Relaxed structures: LaScCu2Ni2

In LaScCu2Ni2, every Sc atom was replaced by Li, Ti, Y or Lu. Each began in the structure of LaScCu2Ni2, and the atoms and the lattice relaxed within its symmetry.

LaLiCu2Ni2 (P-3m1), relaxed in PBEsol (VASP):
{"group": "P-3m1", "cell": {"a": 4.007, "c": 6.539}, "sites": [["Cu", "2d", "1/3", "2/3", 0.6406], ["La", "1a", 0, 0, 0], ["Li", "1b", 0, 0, 0.5], ["Ni", "2d", "1/3", "2/3", 0.2697]]}

LaTiCu2Ni2 (P-3m1), relaxed in PBEsol (VASP):
{"group": "P-3m1", "cell": {"a": 4.062, "c": 6.766}, "sites": [["Cu", "2d", "1/3", "2/3", 0.7052], ["La", "1a", 0, 0, 0], ["Ni", "2d", "1/3", "2/3", 0.3409], ["Ti", "1b", 0, 0, 0.5]]}

LaYCu2Ni2 (P-3m1), relaxed in PBEsol (VASP):
{"group": "P-3m1", "cell": {"a": 4.113, "c": 7.399}, "sites": [["Cu", "2d", "1/3", "2/3", 0.7289], ["La", "1a", 0, 0, 0], ["Ni", "2d", "1/3", "2/3", 0.2643], ["Y", "1b", 0, 0, 0.5]]}

LaLuCu2Ni2 (P-3m1), relaxed in PBEsol (VASP):
{"group": "P-3m1", "cell": {"a": 4.122, "c": 7.175}, "sites": [["Cu", "2d", "1/3", "2/3", 0.7152], ["La", "1a", 0, 0, 0], ["Lu", "1b", 0, 0, 0.5], ["Ni", "2d", "1/3", "2/3", 0.2796]]}

LaLuCu2Ni2 (P-3m1), held on the lattice of LaScCu2Ni2, relaxed in r2SCAN (VASP):
{"group": "P-3m1", "cell": {"a": 4.152, "c": 6.991}, "sites": [["Cu", "2d", "1/3", "2/3", 0.7099], ["La", "1a", 0, 0, 0], ["Lu", "1b", 0, 0, 0.5], ["Ni", "2d", "1/3", "2/3", 0.2852]]}

LaLuCu2Ni2 (P-3m1), held on the lattice of LaScCu2Ni2, relaxed in PBEsol (VASP):
{"group": "P-3m1", "cell": {"a": 4.133, "c": 6.845}, "sites": [["Cu", "2d", "1/3", "2/3", 0.7121], ["La", "1a", 0, 0, 0], ["Lu", "1b", 0, 0, 0.5], ["Ni", "2d", "1/3", "2/3", 0.2824]]}
